Relaxed structures: Ga3B4P7

The amount of Sn in Ga3B4P7 was varied, by putting it in place of one B atom (site 1 of 2) in cells of 28 and 14 atoms. In each cell the atoms and the lattice relaxed.

Ga3B4P7 (I-4m2), relaxed in PBEsol (our DFT code):
{"group": "I-4m2", "cell": {"a": 3.428, "c": 35.399}, "sites": [["B", "4e", 0, 0, 0.0731], ["B", "4e", 0, 0, 0.2191], ["Ga", "2b", 0, 0, 0.5], ["Ga", "4e", 0, 0, 0.3538], ["P", "2d", 0, 0.5, 0.75], ["P", "4f", 0, 0.5, 0.0426], ["P", "4f", 0, 0.5, 0.1888], ["P", "4f", 0, 0.5, 0.6036]]}

Ga3B4P7 (I-4m2), relaxed in LDA (CP2K):
{"group": "I-4m2", "cell": {"a": 3.409, "c": 35.166}, "sites": [["B", "4e", 0, 0, 0.281], ["B", "4e", 0, 0, 0.4269], ["Ga", "2a", 0, 0, 0], ["Ga", "4e", 0, 0, 0.1461], ["P", "2c", 0, 0.5, 0.25], ["P", "4f", 0, 0.5, 0.1036], ["P", "4f", 0, 0.5, 0.5426], ["P", "4f", 0, 0.5, 0.6887]]}

Sn substituting for B (site 1 of 2) in Ga3B4P7 (I-4m2), 12.5% Sn, relaxed in r2SCAN (our DFT code):
28
Lattice="3.5239 3.5229 0 3.5204 -3.5195 0 -1.7619 -1.7615 -17.976" pbc="T T T"
P 2.055 -3.521 -16.691
P 1.466 0.001 -16.691
Sn 3.522 0.002 -15.352
B 0 0 -15.349
P 3.521 -2.053 -14.007
P -0.001 -1.466 -14.007
Ga 1.76 -1.76 -12.537
Ga 1.762 1.761 -12.536
P 1.712 -3.52 -11.066
P 1.808 0 -11.066
B 0 0 -10.012
B 3.522 0.002 -9.973
P 3.522 -1.764 -8.915
P 3.523 1.767 -8.915
B 1.76 -1.76 -7.836
B 1.762 1.761 -7.833
P 1.765 -0.003 -6.765
P 5.28 0.007 -6.765
Ga 0 0 -5.293
Ga 3.522 0.002 -5.288
P 3.531 -1.76 -3.809
P 3.513 1.763 -3.809
B 1.76 -1.76 -2.761
B 1.762 1.761 -2.723
P 1.762 -0.046 -1.659
P 5.283 0.05 -1.659
Ga 0 0 -0.186
Ga 3.522 0.002 -0.185

Sn substituting for B (site 1 of 2) in Ga3B4P7 (I-4m2), 12.5% Sn, relaxed in PBEsol (our DFT code):
28
Lattice="3.5065 3.5034 0 3.5029 -3.4999 0 -1.7532 -1.7517 -17.9295" pbc="T T T"
P 2.057 -3.501 -16.645
P 1.446 0.001 -16.645
B 0 0 -15.303
Sn 3.505 0.002 -15.312
P 3.505 -2.05 -13.966
P -0.002 -1.449 -13.966
Ga 1.751 -1.75 -12.495
Ga 1.753 1.752 -12.493
P 1.704 -3.5 -11.016
P 1.799 0 -11.016
B 0 0 -9.982
B 3.505 0.002 -9.935
P 3.504 -1.755 -8.89
P 3.505 1.758 -8.89
B 1.751 -1.75 -7.823
B 1.753 1.752 -7.818
P 1.757 -0.004 -6.764
P 5.253 0.007 -6.764
Ga 0 0 -5.287
Ga 3.505 0.002 -5.28
P 3.516 -1.751 -3.794
P 3.494 1.754 -3.794
B 1.751 -1.75 -2.763
B 1.753 1.752 -2.715
P 1.753 -0.047 -1.672
P 5.256 0.05 -1.672
Ga 0 0 -0.192
Ga 3.505 0.002 -0.191

Sn substituting for B (site 1 of 2) in Ga3B4P7 (I-4m2), 12.5% Sn, relaxed in HSE06 (our DFT code):
28
Lattice="3.5152 3.5141 0 3.5114 -3.5103 0 -1.7576 -1.757 -18.0064" pbc="T T T"
P 2.054 -3.512 -16.713
P 1.457 0.001 -16.713
B 0 0 -15.373
Sn 3.513 0.002 -15.371
P 3.513 -2.055 -14.033
P -0.001 -1.455 -14.033
Ga 1.756 -1.755 -12.56
Ga 1.758 1.757 -12.558
P 1.71 -3.511 -11.076
P 1.802 0 -11.076
B 0 0 -10.027
B 3.513 0.002 -9.986
P 3.513 -1.759 -8.931
P 3.514 1.763 -8.931
B 1.756 -1.755 -7.856
B 1.758 1.757 -7.853
P 1.76 -0.003 -6.789
P 5.266 0.007 -6.789
Ga 0 0 -5.305
Ga 3.513 0.002 -5.299
P 3.523 -1.755 -3.809
P 3.504 1.759 -3.809
B 1.756 -1.755 -2.766
B 1.758 1.757 -2.724
P 1.757 -0.045 -1.668
P 5.269 0.049 -1.668
Ga 0 0 -0.184
Ga 3.513 0.002 -0.182

Sn substituting for B (site 1 of 2) in Ga3B4P7 (I-4m2), 12.5% Sn, relaxed in LDA (CP2K):
28
Lattice="3.4834 3.4826 0 3.4793 -3.4785 0 -1.7417 -1.7413 -17.8117" pbc="T T T"
P 2.027 -3.48 -16.528
P 1.452 0.002 -16.528
B 0 0 -15.205
Sn 3.481 0.002 -15.209
P 3.481 -2.025 -13.885
P -0.002 -1.453 -13.885
Ga 1.74 -1.739 -12.419
Ga 1.742 1.741 -12.417
P 1.694 -3.479 -10.952
P 1.786 0 -10.952
B 0 0 -9.921
B 3.481 0.002 -9.877
P 3.481 -1.743 -8.834
P 3.482 1.747 -8.834
B 1.74 -1.739 -7.77
B 1.742 1.741 -7.765
P 1.745 -0.003 -6.716
P 5.218 0.007 -6.716
Ga 0 0 -5.249
Ga 3.481 0.002 -5.243
P 3.491 -1.74 -3.768
P 3.472 1.744 -3.768
B 1.74 -1.739 -2.738
B 1.742 1.741 -2.693
P 1.741 -0.045 -1.655
P 5.221 0.049 -1.655
Ga 0 0 -0.186
Ga 3.481 0.002 -0.184

Sn substituting for B (site 1 of 2) in Ga3B4P7 (I-4m2), 25% Sn, relaxed in r2SCAN (our DFT code):
14
Lattice="0 -3.5576 0 -3.5582 0 0 1.7791 -1.7788 -18.8079" pbc="T T T"
P -1.779 -3.558 -17.864
Sn 0 -3.558 -16.061
P 0 -1.779 -14.259
Ga -1.779 -1.779 -12.812
P -1.779 -3.558 -11.346
B 0 -3.558 -10.275
P 0 -1.779 -9.201
B -1.779 -1.779 -8.126
P -1.779 -3.558 -7.059
Ga 0 -3.558 -5.596
P 0 -1.779 -4.126
B -1.779 -1.779 -3.053
P -1.779 -3.558 -1.97
Ga 0 -3.558 -0.504

Sn substituting for B (site 1 of 2) in Ga3B4P7 (I-4m2), 25% Sn, relaxed in PBEsol (our DFT code):
14
Lattice="0 -3.5358 0 -3.5384 0 0 1.7692 -1.7679 -18.7663" pbc="T T T"
P -1.769 -3.536 -17.823
Sn 0 -3.536 -16.026
P 0 -1.768 -14.222
Ga -1.769 -1.768 -12.769
P -1.769 -3.536 -11.296
B 0 -3.536 -10.24
P 0 -1.768 -9.177
B -1.769 -1.768 -8.113
P -1.769 -3.536 -7.06
Ga 0 -3.536 -5.591
P 0 -1.768 -4.113
B -1.769 -1.768 -3.054
P -1.769 -3.536 -1.987
Ga 0 -3.536 -0.512

Sn substituting for B (site 1 of 2) in Ga3B4P7 (I-4m2), 25% Sn, relaxed in HSE06 (our DFT code):
14
Lattice="0 -3.543 0 -3.5458 0 0 1.7729 -1.7715 -18.886" pbc="T T T"
P -1.773 -3.543 -17.932
Sn 0 -3.543 -16.14
P 0 -1.772 -14.328
Ga -1.773 -1.772 -12.87
P -1.773 -3.543 -11.389
B 0 -3.543 -10.314
P 0 -1.772 -9.238
B -1.773 -1.772 -8.161
P -1.773 -3.543 -7.09
Ga 0 -3.543 -5.612
P 0 -1.772 -4.131
B -1.773 -1.772 -3.063
P -1.773 -3.543 -1.986
Ga 0 -3.543 -0.504

Sn substituting for B (site 1 of 2) in Ga3B4P7 (I-4m2), 25% Sn, relaxed in LDA (CP2K):
14
Lattice="0 -3.5158 0 -3.518 0 0 1.759 -1.7579 -18.5817" pbc="T T T"
P -1.759 -3.516 -17.618
Sn 0 -3.516 -15.87
P 0 -1.758 -14.114
Ga -1.759 -1.758 -12.667
P -1.759 -3.516 -11.206
B 0 -3.516 -10.156
P 0 -1.758 -9.096
B -1.759 -1.758 -8.035
P -1.759 -3.516 -6.986
Ga 0 -3.516 -5.528
P 0 -1.758 -4.062
B -1.759 -1.758 -3.01
P -1.759 -3.516 -1.949
Ga 0 -3.516 -0.486
